Tetragonal CdTaNO2 from first principles

This crystal was modelled from CaTaNO2 (P4mm) by replacing Ca by Cd.

How was it computed?
Structure relaxed by HSE06 in our DFT code. Relaxed separately: r2SCAN (our DFT code) and the hybrid HISS+SOC (our DFT code).

Computing times, on virtual CPUs of a shared Intel Xeon server
Method | k-points | One run
HSE06 (our DFT code) | 7×7×6 | 68 s on 2 CPUs
HSE06 (VASP) | 4×4×4 | not given
r2SCAN (our DFT code) | 7×7×6 | 40 s on 1 CPU
SCAN (VASP) | 7×7×6 | not given
TASK (VASP) | 7×7×6 | not given
HISS+SOC (our DFT code) | 4×4×4 | 2 min on 2 CPUs
RPA@r2SCAN (VASP) | n/a | not given
One run is the wall time to compute the 5-atom cell from scratch, at fixed geometry with those k-points, plus any analysis of its bands, orbitals and charges, which differs between methods. Semilocal runs correct the energies, forces and stresses of HSE06 (VASP) and HISS+SOC (our DFT code) for a coarse k-mesh, and a single run's time leaves them out. The RPA's time for a cell covers about twenty starts of its program, on the primitive cell and several k-meshes, which count as one run.

A machine-learned potential finds that this structure, once disturbed, distorts and gains at least 111 meV per atom. HISS is a doubly range-separated hybrid on PBE, with exact exchange only at middle range.

Where are the atoms?
The crystal is tetragonal (P4mm). Its primitive cell in extended XYZ format, in Å:
5
Lattice="3.7592 0 0 0 3.7592 0 0 0 4.6892" pbc="T T T"
N 1.88 1.88 4.085
O 1.88 0 1.691
O 0 1.88 1.691
Cd 0 0 0.014
Ta 1.88 1.88 2.226

Ta has 1 N at 1.86 and 4 O at 1.95 Å; Cd has 4 N at 2.73 and 4 O at 2.52 Å.

What is known of its stability?
At 0 K, PBEsol in our DFT code finds it unstable, with imaginary vibration at the zone centre (down to 135i cm⁻¹). The RPA's numerical error is about 5 meV per atom in a crystal with a clear gap and 15 in one without, or at times three times that, so it doesn't resolve smaller differences. In RPA@r2SCAN (VASP), at the HSE06 geometry, this crystal's formation energy from the elements is −1.541 eV/atom.

What does the calculation predict?
Property | HSE06 | r2SCAN | HISS+SOC
Band gap (eV) | 1.62 | 1.01 | 2.25
Formation energy (eV/atom) | −1.466 | −1.632 | n/a
Volume per atom (Å³) | 13.25 | 13.24 | 13.04
Harmonic-mean electron mass (m_e) | 0.309 | 0.329 | 0.322
Harmonic-mean hole mass (m_e) | 1.16 | 1.20 | n/a
Highest TO phonon at Γ (cm⁻¹) | n/a | n/a | 815

In HSE06 the gap is indirect; the valence edge is mainly N p. Local-orbital PBEsol in the program CP2K disagrees on the band gap, giving 0.25 eV. WC in the program GPAW disagrees on the harmonic-mean hole mass, giving 0.76 m_e.